Tetragonal Hf3TiH8 from first principles

This crystal was built from TiH2 (I4/mmm) by replacing 75% of the Ti by Hf in an ordered pattern.

Quantum ESPRESSO relaxed the cell in PBEsol, with GBRV 1.5 ultrasoft PBEsol pseudopotentials, cutoffs of 45 Ry for the orbitals and 360 Ry for the density, and Gaussian smearing of 0.1 eV. A copy was also relaxed with the machine-learned potential PET-OMAD-S.

Computing times, on virtual CPUs of a shared server
Method | k-points | One run
PBEsol (Quantum ESPRESSO) | 7×7×7 | 2.9 min on 2 CPUs
TPSS (VASP) | 7×7×7 | not given
PET-OMAD-S | n/a | under 1 s on 1 CPU
One run is the wall time to compute the 12-atom cell from scratch, at fixed geometry with those k-points, plus any analysis of its bands, orbitals and charges, which differs between methods.

PBEsol: This metal's shear constants change too much with the k-mesh or smearing to give. The thermal expansion is from quasi-harmonic theory to first order, for the perfect crystal. Against 85 measured crystals, PBEsol's mean coefficient was typically 8% off in insulators and 12% in metals, mostly too low, and one time in ten a quarter off or more. The phonons were computed in supercells, with k-meshes of their own and a smearing of 0.3 eV. The learned potential's expansion is only a rough guide: typically 10% off PBEsol's, and at times a third or more. A metal's electrons add a small part, which the learned potential leaves out. The heat capacity is that of harmonic phonons and any free electrons at the static lattice, with the work of expansion. Against 97 measured crystals, PBEsol's heat capacity was typically 1.5% off, and one time in ten 5% or more.

Method | Formation energy (eV/atom) | Volume per atom (Å³) | Mean linear thermal expansion coefficient at 300 K (10⁻⁶/K) | Heat capacity at constant pressure at 300 K (J/(K·mol of atoms))
PBEsol | −0.598 | 8.13 | 5.65 | 9.8
PET-OMAD-S | −0.579 | 8.13 | 6.41 | 9.9

It has no band gap in PBEsol, and the states at the Fermi level are mainly Hf d and Ti d. Local-orbital LDA in the program SIESTA disagrees on the formation energy, giving −0.772 eV/atom.

At 0 K, PBEsol finds no imaginary vibration at the zone centre. Its PBEsol energy of mixing from TiH2 and HfH2 in the I4/mmm structure is +4 meV/atom.

The crystal is tetragonal (I4/mmm). Its primitive cell in extended XYZ format, in Å:
12
Lattice="3.3906 -3.3906 0 -3.3906 -3.3906 0 0 3.3906 -4.2418" pbc="T T T"
H -1.648 0 -3.213
H 0 -1.743 -1.029
H 1.648 0 -3.213
H 0 -5.039 -1.029
H 0 -1.648 -3.213
H 1.648 -3.391 -1.029
H 0 1.648 -3.213
H -1.648 -3.391 -1.029
Hf 0 0 0
Hf -1.695 -1.695 -2.121
Hf 1.695 -1.695 -2.121
Ti 0 -3.391 0